Crystal record: RhCo3Al10 (P63/mmc)

The starting structure is that of Rh2Al5 (P63/mmc), with the Rh on one of its sites replaced by Co.

VASP relaxed the atoms and the lattice in PBE, with PBE PAW potentials (Al, Co, Rh_pv), a 520 eV cutoff, Gaussian smearing of 0.1 eV and 4×4×4 k-points along the computed cell's own vectors. The spins are collinear and spin–orbit coupling is left out, so no moment has an orbital part. An atom's moment is the part within a sphere round it, so the atoms' moments needn't add up to the cell's.

Computing times, on virtual CPUs of a shared Intel Xeon server
Method | k-points | Work | Runs | Total CPU time
PBE (VASP) | 4×4×4 | 1 cell of 28 atoms, relaxed | 5 | 2.8 h
A total includes any relaxation, mostly from another method's geometry, and further runs for band edges, spin states, other properties or references, whose cells and meshes can differ.

The PBE formation energy is against the pure elements, each relaxed by the same method, and has no fitted corrections. In a test on known compounds, such values lay typically 0.05 eV per atom from measured enthalpies, and over 0.18 in one case of ten. It doesn't show whether the crystal is stable against other compounds.

The crystal is hexagonal (P63/mmc). Its 28-atom cell in JSON:
{"lattice_angstrom": [[7.7882, 0.0, 0.0], [-3.8941, 6.7448, 0.0], [0.0, 0.0, 7.6347]], "species": ["Al", "Al", "Al", "Al", "Al", "Al", "Al", "Al", "Al", "Al", "Al", "Al", "Al", "Al", "Al", "Al", "Al", "Al", "Al", "Al", "Co", "Co", "Co", "Co", "Co", "Co", "Rh", "Rh"], "fractional": [[0.0, 0.0, 0.0], [0.0, 0.0, 0.5], [0.4655, 0.9309, 0.25], [0.5345, 0.4655, 0.75], [0.9309, 0.4655, 0.75], [0.0691, 0.5345, 0.25], [0.4655, 0.5345, 0.25], [0.5345, 0.0691, 0.75], [0.1895, 0.3791, 0.9418], [0.8105, 0.1895, 0.4418], [0.3791, 0.1895, 0.4418], [0.6209, 0.8105, 0.9418], [0.1895, 0.8105, 0.9418], [0.8105, 0.6209, 0.0582], [0.8105, 0.1895, 0.0582], [0.8105, 0.6209, 0.4418], [0.3791, 0.1895, 0.0582], [0.6209, 0.8105, 0.5582], [0.1895, 0.3791, 0.5582], [0.1895, 0.8105, 0.5582], [0.1278, 0.2556, 0.25], [0.8722, 0.1278, 0.75], [0.2556, 0.1278, 0.75], [0.7444, 0.8722, 0.25], [0.1278, 0.8722, 0.25], [0.8722, 0.7444, 0.75], [0.3333, 0.6667, 0.75], [0.6667, 0.3333, 0.25]]}

Spin moments in μB, in the same order of atoms:
PBE: 0.00 0.00 0.00 0.00 0.00 0.00 0.00 0.00 0.00 0.00 0.00 0.00 0.00 0.00 0.00 0.00 0.00 0.00 0.00 0.00 0.00 0.00 0.00 0.00 0.00 0.00 0.00 0.00

Property | Method and value
Net spin moment of the 28-atom cell | PBE gives 0.00 μB
Formation energy | PBE gives −0.503 eV/atom
Volume | PBE gives 14.32 Å³ per atom

In PBE the state given has no atom with a moment of 0.1 μB or more, and no gap or one of under 0.1 eV. Its spins started with sizes of 2.5 μB on Co. The crystal was first relaxed from a start with parallel spins, and two other patterns of signs were then tried at that geometry. Both ended with much the same moments as the first. An order that wasn't tried may lie lower. The relaxation kept the symmetry of the atoms and their starting spins. Any distortions of under 0.02 Å were then averaged out.